K4H2SeSI2 (Pm)

K4H2SeSI2 was built from K2HSBr (P21/m) by replacing Br by I, then replacing 50% of the S by Se in an ordered pattern.

The geometry is from r2SCAN (our DFT code, 500 eV cutoff) under symmetry constraints. Single-point runs followed with the hybrid HSE06 (our DFT code).

Computing times, on virtual CPUs of a shared AMD EPYC server
Method | k-points | One run
r2SCAN (our DFT code) | 4×5×3 | 82 s on 1 CPU
TM (VASP) | 4×5×3 | not given
r2SCAN+D3(BJ)-ATM (our DFT code) | 4×5×3 | 40 s on 1 CPU
HSE06 (our DFT code) | 2×3×2 | 61 s on 1 CPU
DD-RSH-CAM (VASP) | 2×3×2 | not given
One run is the wall time to compute the 10-atom cell from scratch, at fixed geometry with those k-points, plus any analysis of its bands, orbitals and charges, which differs between methods. One run of DD-RSH-CAM (VASP) leaves out the run for its permittivity.

Spin-orbit coupling is left out of the properties listed below, though the crystal holds I. The formation energy's elemental references include the I2 molecule and the S8 molecule.

Method | Band gap (eV) | Formation energy (eV/atom) | Volume per atom (Å³) | Mean static permittivity
r2SCAN | 3.85 | −1.250 | 32.48 | 5.7
HSE06 | 4.31 | n/a | n/a | n/a

In r2SCAN the gap is direct; the valence edge is mainly Se p. LDA in the program GPAW disagrees on the volume per atom, giving 28.43 Å³. Local-orbital LDA in the program SIESTA disagrees on the volume per atom, giving 28.55 Å³. The machine-learned potential MACE-MPA-0+D3(BJ) has no result, as it relaxes the crystal to another structure.

At 0 K, r2SCAN finds no imaginary vibration at the zone centre.

The crystal is monoclinic (Pm). Its primitive cell in JSON:
{"lattice_angstrom": [[6.937, 0.0, 0.0092], [0.0, 5.0227, 0.0], [-1.1948, 0.0, 9.3191]], "species": ["H", "H", "Se", "S", "K", "K", "K", "K", "I", "I"], "fractional": [[0.6286, 0.75, 0.7509], [0.3623, 0.25, 0.2428], [0.7706, 0.75, 0.8808], [0.233, 0.25, 0.1233], [0.2192, 0.75, 0.3538], [0.7807, 0.25, 0.6404], [0.2685, 0.75, 0.9021], [0.7379, 0.25, 0.1079], [0.7238, 0.75, 0.3708], [0.2754, 0.25, 0.6272]]}